Relaxed structures: Ag3In

Films of Ag3In with (111) faces were cut to different thicknesses. Each has the bulk's composition, and bare surfaces. The in-plane lattice was held at the bulk's, and all atoms relaxed.

The (111) surface of Ag3In (Pm-3m), 4.8 Å film, relaxed in r2SCAN (VASP):
8
Lattice="5.9264 0 0 -2.9632 5.1324 0 0 0 15.3902" pbc="T T F"
In 2.963 1.711 6.31
Ag 0 1.706 6.48
Ag -1.486 4.279 6.48
Ag 1.486 4.279 6.48
Ag 1.478 0.853 8.91
Ag 4.449 0.853 8.91
Ag 2.963 3.426 8.91
In 0 3.422 9.08

The (111) surface of Ag3In (Pm-3m), 4.8 Å film, relaxed in BEEF-vdW (VASP):
8
Lattice="6.073 0 0 -3.0365 5.2594 0 0 0 15.3902" pbc="T T F"
In 3.037 1.753 6.235
Ag 0 1.749 6.445
Ag -1.521 4.385 6.445
Ag 1.521 4.385 6.445
Ag 1.515 0.875 8.946
Ag 4.558 0.875 8.946
Ag 3.037 3.51 8.946
In 0 3.506 9.155

The (111) surface of Ag3In (Pm-3m), 7.2 Å film, relaxed in r2SCAN (VASP):
12
Lattice="5.9264 0 0 -2.9632 5.1324 0 0 0 17.7804" pbc="T T F"
In 2.963 1.711 6.275
Ag 0 1.692 6.505
Ag -1.498 4.286 6.505
Ag 1.498 4.286 6.505
Ag 1.482 0.855 8.89
Ag 4.445 0.855 8.89
In 0 3.422 8.89
Ag 2.963 3.422 8.89
Ag 2.963 0.019 11.276
Ag 1.498 2.557 11.276
Ag 4.429 2.557 11.276
In 0 0 11.506

The (111) surface of Ag3In (Pm-3m), 7.2 Å film, relaxed in BEEF-vdW (VASP):
12
Lattice="6.073 0 0 -3.0365 5.2594 0 0 0 17.7804" pbc="T T F"
In 3.037 1.753 6.158
Ag 0 1.733 6.416
Ag -1.536 4.393 6.416
Ag 1.536 4.393 6.416
Ag 1.518 0.877 8.89
Ag 4.555 0.877 8.89
In 0 3.506 8.89
Ag 3.037 3.506 8.89
Ag 3.037 0.02 11.365
Ag 1.536 2.62 11.365
Ag 4.537 2.62 11.365
In 0 0 11.623

The (111) surface of Ag3In (Pm-3m), 9.6 Å film, relaxed in r2SCAN (VASP):
16
Lattice="5.9264 0 0 -2.9632 5.1324 0 0 0 20.1705" pbc="T T F"
In 2.963 1.711 6.192
Ag 0 1.686 6.479
Ag -1.503 4.289 6.479
Ag 1.503 4.289 6.479
In 0 3.422 8.84
Ag 1.496 0.864 8.883
Ag 4.431 0.864 8.883
Ag 2.963 3.405 8.883
In 0 0 11.331
Ag 2.963 0.016 11.288
Ag 1.496 2.558 11.288
Ag 4.431 2.558 11.288
Ag 0 1.735 13.691
Ag -1.46 4.265 13.691
Ag 1.46 4.265 13.691
In 2.963 1.711 13.978

The (111) surface of Ag3In (Pm-3m), 9.6 Å film, relaxed in BEEF-vdW (VASP):
16
Lattice="6.073 0 0 -3.0365 5.2594 0 0 0 20.1705" pbc="T T F"
In 3.037 1.753 6.027
Ag 0 1.732 6.388
Ag -1.536 4.393 6.388
Ag 1.536 4.393 6.388
Ag 1.539 0.888 8.848
Ag 4.534 0.888 8.848
In 0 3.506 8.821
Ag 3.037 3.483 8.848
In 0 0 11.349
Ag 3.037 0.024 11.322
Ag 1.539 2.618 11.322
Ag 4.534 2.618 11.322
Ag 0 1.774 13.782
Ag -1.5 4.372 13.782
Ag 1.5 4.372 13.782
In 3.037 1.753 14.143
